Pb2Mg2SSe3 (P4mm)

Pb2Mg2SSe3 was modelled from Pb2Sn2SSe3 (P4mm; itself made from Pb4SSe3 by substitution) by replacing Sn by Mg.

Structure relaxed by PBEsol in the program VASP. Also run on that structure: the hybrid HSE06 (VASP). Relaxed separately: the machine-learned potential PET-OMAD-S.

Computing times, on virtual CPUs of a shared Intel Xeon server
Method | k-points | One run
PBEsol (VASP) | 9×9×3 | 85 s on 1 CPU
ωB97X (VASP) | 5×5×2 | 2.4 min on 16 CPUs
HSE06 (VASP) | 5×5×2 | 3.3 min on 16 CPUs
PET-OMAD-S | n/a | under 1 s on 1 CPU
One run is the wall time to compute the 8-atom cell from scratch, at fixed geometry with those k-points, plus any analysis of its bands, orbitals and charges, which differs between methods.

Spin-orbit coupling is left out of the properties listed below, though the crystal holds Pb. The formation energy's elemental references include the S8 molecule.

Property | Method and value
Band gap (eV) | PBEsol gives 0.88, HSE06 gives 1.43
Formation energy (eV/atom) | PBEsol gives −0.852, PET-OMAD-S gives −0.853
Volume per atom (Å³) | PBEsol gives 24.10, PET-OMAD-S gives 24.06
Bulk modulus (GPa) | PBEsol gives 55, PET-OMAD-S gives 50

In PBEsol the gap is nearly direct; the valence edge is mainly Se p and Pb s; the conduction edge is mainly Pb p. ωB97X typically makes a semiconductor's gap 4.2 eV too wide. The hybrid ωB97X in the program VASP disagrees on the band gap, giving 5.20 eV.

At 0 K, PBEsol finds no imaginary vibration at the zone centre, though BEEF-vdW in the program VASP finds it unstable, with imaginary vibration at the zone centre (down to 91i cm⁻¹).

data_Pb2Mg2SSe3
_symmetry_space_group_name_H-M 'P4mm'
_symmetry_Int_Tables_number 99
_cell_length_a 4.114
_cell_length_b 4.114
_cell_length_c 11.392
_cell_angle_alpha 90
_cell_angle_beta 90
_cell_angle_gamma 90
loop_
_atom_site_label
_atom_site_fract_x
_atom_site_fract_y
_atom_site_fract_z
S1 0 0 0.5272
Se1 0.5 0.5 0.2262
Se2 0 0 0.9874
Se3 0.5 0.5 0.7611
Mg1 0.5 0.5 0.9922
Mg2 0 0 0.7512
Pb1 0 0 0.246
Pb2 0.5 0.5 0.5085